Relaxed structures: PdSi

Films of PdSi with (001) faces were cut to different thicknesses. Each has the bulk's composition, and bare surfaces. The in-plane lattice was held at the bulk's, and all atoms relaxed.

The (001) surface of PdSi (Pnma), 15.2 Å film, relaxed in PBEsol (Quantum ESPRESSO):
20
Lattice="5.5498 0 0 0 3.4508 0 0 0 27.2799" pbc="T T F"
Si 4.522 2.588 6.596
Pd 2.863 0.863 7.265
Pd 0.024 0.863 7.939
Si 1.768 2.588 8.556
Si 3.772 0.863 9.524
Pd 5.533 2.588 10.258
Pd 2.748 2.588 10.94
Si 0.981 0.863 11.67
Si 4.561 2.588 12.575
Pd 2.802 0.863 13.266
Pd 0.027 0.863 14.014
Si 1.786 2.588 14.705
Si 3.756 0.863 15.61
Pd 5.523 2.588 16.34
Pd 2.758 2.588 17.022
Si 0.997 0.863 17.756
Si 4.543 2.588 18.724
Pd 2.799 0.863 19.341
Pd 0.088 0.863 20.015
Si 1.748 2.588 20.683
